Relaxed structures: Ti4Cr2C3N3

In Ti4Cr2C3N3, one C atom in 12 (site 3 of 3) was replaced by Si, P or Cl. All runs used one cell of 48 atoms, in which the atoms and the lattice relaxed.

Ti4Cr2C3N3 (P3m1), spin-polarized, relaxed in PBEsol:
{"group": "P3m1", "cell": {"a": 2.993, "c": 14.312}, "sites": [["C", "1a", 0, 0, 0.2472], ["C", "1b", "1/3", "2/3", 0.0712], ["C", "1c", "2/3", "1/3", 0.4229], ["Cr", "1a", 0, 0, 0.9985], ["Cr", "1c", "2/3", "1/3", 0.6718], ["N", "1a", 0, 0, 0.7489], ["N", "1b", "1/3", "2/3", 0.5935], ["N", "1c", "2/3", "1/3", 0.912], ["Ti", "1a", 0, 0, 0.507], ["Ti", "1b", "1/3", "2/3", 0.3338], ["Ti", "1b", "1/3", "2/3", 0.8319], ["Ti", "1c", "2/3", "1/3", 0.1613]]}

Si substituting for C (site 3 of 3) in Ti4Cr2C3N3 (P3m1), 1 in 12, spin-polarized, relaxed in PBEsol:
{"group": "P3m1", "cell": {"a": 6.017, "c": 14.412}, "sites": [["C", "1b", "1/3", "2/3", 0.7494], ["C", "1c", "2/3", "1/3", 0.5751], ["C", "3d", 0.1666, 0.3332, 0.575], ["C", "3d", 0.3329, 0.1664, 0.7498], ["C", "3d", 0.5026, 0.0052, 0.9258], ["Cr", "1b", "1/3", "2/3", 0.0099], ["Cr", "1c", "2/3", "1/3", 0.3288], ["Cr", "3d", 0.166, 0.3321, 0.3298], ["Cr", "3d", 0.3984, 0.1992, 0.0061], ["N", "1a", 0, 0, 0.4058], ["N", "1b", "1/3", "2/3", 0.2525], ["N", "1c", "2/3", "1/3", 0.0983], ["N", "3d", 0.1677, 0.3353, 0.0876], ["N", "3d", 0.3303, 0.1652, 0.2518], ["N", "3d", 0.5003, 0.0005, 0.406], ["Si", "1a", 0, 0, 0.9477], ["Ti", "1a", 0, 0, 0.1662], ["Ti", "1a", 0, 0, 0.6641], ["Ti", "1b", "1/3", "2/3", 0.4912], ["Ti", "1c", "2/3", "1/3", 0.833], ["Ti", "3d", 0.0037, 0.5018, 0.1735], ["Ti", "3d", 0.1719, 0.3438, 0.8337], ["Ti", "3d", 0.3332, 0.1666, 0.4911], ["Ti", "3d", 0.5007, 0.0014, 0.6623]]}

P substituting for C (site 3 of 3) in Ti4Cr2C3N3 (P3m1), 1 in 12, spin-polarized, relaxed in PBEsol:
{"group": "P3m1", "cell": {"a": 6.003, "c": 14.458}, "sites": [["C", "1b", "1/3", "2/3", 0.7486], ["C", "1c", "2/3", "1/3", 0.5751], ["C", "3d", 0.1667, 0.3335, 0.5751], ["C", "3d", 0.3324, 0.1662, 0.7501], ["C", "3d", 0.5021, 0.0042, 0.9256], ["Cr", "1b", "1/3", "2/3", 0.01], ["Cr", "1c", "2/3", "1/3", 0.3291], ["Cr", "3d", 0.1661, 0.3322, 0.3299], ["Cr", "3d", 0.3933, 0.1967, 0.006], ["N", "1a", 0, 0, 0.4059], ["N", "1b", "1/3", "2/3", 0.2531], ["N", "1c", "2/3", "1/3", 0.0969], ["N", "3d", 0.1687, 0.3373, 0.0891], ["N", "3d", 0.3303, 0.1651, 0.2522], ["N", "3d", 0.5004, 0.0008, 0.4062], ["P", "1a", 0, 0, 0.9423], ["Ti", "1a", 0, 0, 0.1657], ["Ti", "1a", 0, 0, 0.6635], ["Ti", "1b", "1/3", "2/3", 0.4914], ["Ti", "1c", "2/3", "1/3", 0.8332], ["Ti", "3d", 0.0039, 0.502, 0.1746], ["Ti", "3d", 0.1717, 0.3434, 0.833], ["Ti", "3d", 0.3332, 0.1666, 0.4915], ["Ti", "3d", 0.5007, 0.0014, 0.6619]]}

Cl substituting for C (site 3 of 3) in Ti4Cr2C3N3 (P3m1), 1 in 12, spin-polarized, relaxed in PBEsol:
{"group": "P3m1", "cell": {"a": 6.012, "c": 14.437}, "sites": [["C", "1b", "1/3", "2/3", 0.7479], ["C", "1c", "2/3", "1/3", 0.575], ["C", "3d", 0.1667, 0.3334, 0.575], ["C", "3d", 0.3317, 0.1659, 0.7507], ["C", "3d", 0.5012, 0.0025, 0.9271], ["Cl", "1a", 0, 0, 0.9404], ["Cr", "1b", "1/3", "2/3", 0.0027], ["Cr", "1c", "2/3", "1/3", 0.3288], ["Cr", "3d", 0.1661, 0.3321, 0.3295], ["Cr", "3d", 0.3947, 0.1973, 0.0094], ["N", "1a", 0, 0, 0.4054], ["N", "1b", "1/3", "2/3", 0.2534], ["N", "1c", "2/3", "1/3", 0.0969], ["N", "3d", 0.167, 0.3341, 0.0883], ["N", "3d", 0.3312, 0.1656, 0.2524], ["N", "3d", 0.5002, 0.0004, 0.4063], ["Ti", "1a", 0, 0, 0.1665], ["Ti", "1a", 0, 0, 0.6637], ["Ti", "1b", "1/3", "2/3", 0.4914], ["Ti", "1c", "2/3", "1/3", 0.8361], ["Ti", "3d", 0.0076, 0.5038, 0.175], ["Ti", "3d", 0.1744, 0.3489, 0.8298], ["Ti", "3d", 0.3338, 0.1669, 0.492], ["Ti", "3d", 0.5011, 0.0022, 0.6617]]}
